Relaxed structures: LaAlSi

One point defect at a time was put into LaAlSi: La-on-Al antisite; La vacancy. The perfect cell has 30 atoms. Its lattice was held, and the atoms relaxed.

A neutral La-on-Al antisite in LaAlSi (I41md), 30-atom cell, relaxed in PBE (VASP):
30
Lattice="8.6484 4.3242 0 4.3242 -8.6484 0 -6.4863 2.1621 -7.3403" pbc="T T T"
La -1.414 -6.491 -6.785
Al 2.24 -2.162 -6.733
Al -2.189 -2.102 -6.732
Al 2.166 2.079 -6.722
Al -2.298 2.186 -6.726
La 4.328 -4.338 -5.54
La 0.029 -4.203 -5.476
La -0.042 0.001 -5.518
La 4.358 -0.021 -5.505
La 4.363 4.234 -5.431
Si 2.157 -6.473 -4.283
Si 2.126 -2.167 -4.29
Si 6.47 2.147 -4.281
Si 2.168 2.172 -4.28
Si 6.4 -2.193 -4.125
Al 8.624 -2.159 -3.077
Al -0.032 -2.113 -3.068
Al -0.012 2.202 -3.1
Al 4.26 -2.247 -3.023
Al 4.33 2.159 -3.043
La 2.229 0.014 -2.037
La 2.103 -4.312 -1.857
La 6.476 -4.331 -1.793
La 6.431 -0.043 -1.809
La 6.504 4.335 -1.843
Si 4.122 -6.31 -0.684
Si 8.448 1.967 -0.666
Si 8.63 -2.199 -0.618
Si 4.289 -2.132 -0.591
Si 4.332 2.174 -0.616

A neutral La vacancy in LaAlSi (I41md), 30-atom cell, relaxed in PBE (VASP):
29
Lattice="8.6484 4.3242 0 4.3242 -8.6484 0 -6.4863 2.1621 -7.3403" pbc="T T T"
Al -1.9 -2.158 -6.788
Al 1.9 -2.166 -6.788
Al 6.517 -2.17 -6.744
Al -2.162 2.162 -6.705
Al 2.132 2.17 -6.744
La 4.305 -4.304 -5.592
La 4.344 4.304 -5.592
La 4.324 0 -5.498
La -0.002 -4.384 -5.442
La 0.002 0.059 -5.442
Si 2.213 -2.159 -4.29
Si 6.483 -2.123 -4.324
Si 2.166 2.123 -4.324
Si 6.436 2.159 -4.29
Si 2.162 -6.486 -4.225
Al 0 -2.162 -3.092
Al 4.431 -6.136 -3.006
Al 4.414 -2.479 -3.011
Al 8.542 -2.512 -3.006
Al 4.235 2.479 -3.011
La 2.178 0.004 -1.86
La 6.47 -0.004 -1.86
La 2.102 -4.341 -1.813
La 6.547 4.341 -1.813
Si 4.289 -6.497 -0.586
Si 8.683 -2.151 -0.586
Si 4.294 -2.138 -0.594
Si 4.354 2.138 -0.594
Si 8.648 2.162 -0.647
